Relaxed structures: BiI

Biaxial strain was applied to BiI in the (100) plane. Positive strain is tensile. The atoms and the rest of the lattice relaxed, so that the only stress is the imposed one.

BiI (C2/m), +1.2% biaxial strain in the (100) plane, relaxed in r2SCAN+D3(BJ) (VASP):
{"group": "C2/m", "cell": {"a": 14.673, "b": 4.43, "c": 10.743, "beta": 108.29}, "sites": [["Bi", "4i", 0.1772, 0, 0.9902], ["Bi", "4i", 0.2042, 0, 0.285], ["I", "4i", 0.047, 0.5, 0.2225], ["I", "4i", 0.1385, 0, 0.6209]]}

BiI (C2/m), +1.2% biaxial strain in the (100) plane, relaxed in PBE+D3(BJ) (Quantum ESPRESSO):
{"group": "C2/m", "cell": {"a": 14.398, "b": 4.428, "c": 10.611, "beta": 108.96}, "sites": [["Bi", "4i", 0.1743, 0, 0.985], ["Bi", "4i", 0.2001, 0, 0.2849], ["I", "4i", 0.0389, 0.5, 0.2196], ["I", "4i", 0.1385, 0, 0.6163]]}

BiI (C2/m), +1.2% biaxial strain in the (100) plane, relaxed in LDA (CP2K):
{"group": "C2/m", "cell": {"a": 14.19, "b": 4.392, "c": 10.476, "beta": 108.46}, "sites": [["Bi", "4i", 0.1754, 0, 0.9866], ["Bi", "4i", 0.1985, 0, 0.2844], ["I", "4i", 0.0369, 0.5, 0.2181], ["I", "4i", 0.1394, 0, 0.6178]]}

BiI (C2/m), +2.4% biaxial strain in the (100) plane, relaxed in r2SCAN+D3(BJ) (VASP):
{"group": "C2/m", "cell": {"a": 14.518, "b": 4.482, "c": 10.872, "beta": 108.2}, "sites": [["Bi", "4i", 0.1771, 0, 0.9908], ["Bi", "4i", 0.2031, 0, 0.2822], ["I", "4i", 0.0456, 0.5, 0.2198], ["I", "4i", 0.1399, 0, 0.6226]]}

BiI (C2/m), +2.4% biaxial strain in the (100) plane, relaxed in PBE+D3(BJ) (Quantum ESPRESSO):
{"group": "C2/m", "cell": {"a": 14.234, "b": 4.481, "c": 10.737, "beta": 108.76}, "sites": [["Bi", "4i", 0.1742, 0, 0.9861], ["Bi", "4i", 0.1989, 0, 0.2824], ["I", "4i", 0.0374, 0.5, 0.217], ["I", "4i", 0.14, 0, 0.618]]}

BiI (C2/m), +2.4% biaxial strain in the (100) plane, relaxed in LDA (CP2K):
{"group": "C2/m", "cell": {"a": 14.036, "b": 4.444, "c": 10.601, "beta": 108.37}, "sites": [["Bi", "4i", 0.1752, 0, 0.9874], ["Bi", "4i", 0.1975, 0, 0.2819], ["I", "4i", 0.0356, 0.5, 0.2151], ["I", "4i", 0.1407, 0, 0.6196]]}

BiI (C2/m), +3.6% biaxial strain in the (100) plane, relaxed in r2SCAN+D3(BJ) (VASP):
{"group": "C2/m", "cell": {"a": 14.355, "b": 4.535, "c": 10.999, "beta": 108.07}, "sites": [["Bi", "4i", 0.1769, 0, 0.9915], ["Bi", "4i", 0.2021, 0, 0.2794], ["I", "4i", 0.0442, 0.5, 0.2166], ["I", "4i", 0.1412, 0, 0.6248]]}

BiI (C2/m), +3.6% biaxial strain in the (100) plane, relaxed in PBE+D3(BJ) (Quantum ESPRESSO):
{"group": "C2/m", "cell": {"a": 14.08, "b": 4.533, "c": 10.863, "beta": 108.65}, "sites": [["Bi", "4i", 0.1742, 0, 0.9872], ["Bi", "4i", 0.1981, 0, 0.28], ["I", "4i", 0.0364, 0.5, 0.2142], ["I", "4i", 0.1411, 0, 0.62]]}

BiI (C2/m), +3.6% biaxial strain in the (100) plane, relaxed in LDA (CP2K):
{"group": "C2/m", "cell": {"a": 13.887, "b": 4.496, "c": 10.725, "beta": 108.27}, "sites": [["Bi", "4i", 0.1751, 0, 0.9883], ["Bi", "4i", 0.1968, 0, 0.2793], ["I", "4i", 0.0347, 0.5, 0.212], ["I", "4i", 0.1417, 0, 0.6222]]}

BiI (C2/m), +3.6% biaxial strain in the (100) plane, other dimensions held, relaxed in r2SCAN+D3(BJ) (VASP):
{"group": "C2/m", "cell": {"a": 14.888, "b": 4.535, "c": 10.997, "beta": 109.03}, "sites": [["Bi", "4i", 0.1788, 0, 0.9898], ["Bi", "4i", 0.2041, 0, 0.2789], ["I", "4i", 0.0502, 0.5, 0.2165], ["I", "4i", 0.1427, 0, 0.6251]]}

BiI (C2/m), +3.6% biaxial strain in the (100) plane, other dimensions held, relaxed in PBE+D3(BJ) (Quantum ESPRESSO):
{"group": "C2/m", "cell": {"a": 14.612, "b": 4.533, "c": 10.862, "beta": 109.73}, "sites": [["Bi", "4i", 0.176, 0, 0.9847], ["Bi", "4i", 0.1994, 0, 0.2787], ["I", "4i", 0.0415, 0.5, 0.2138], ["I", "4i", 0.1432, 0, 0.6202]]}

BiI (C2/m), +3.6% biaxial strain in the (100) plane, other dimensions held, relaxed in LDA (CP2K):
{"group": "C2/m", "cell": {"a": 14.395, "b": 4.496, "c": 10.724, "beta": 109.15}, "sites": [["Bi", "4i", 0.1769, 0, 0.9854], ["Bi", "4i", 0.1962, 0, 0.2768], ["I", "4i", 0.038, 0.5, 0.21], ["I", "4i", 0.1461, 0, 0.6222]]}
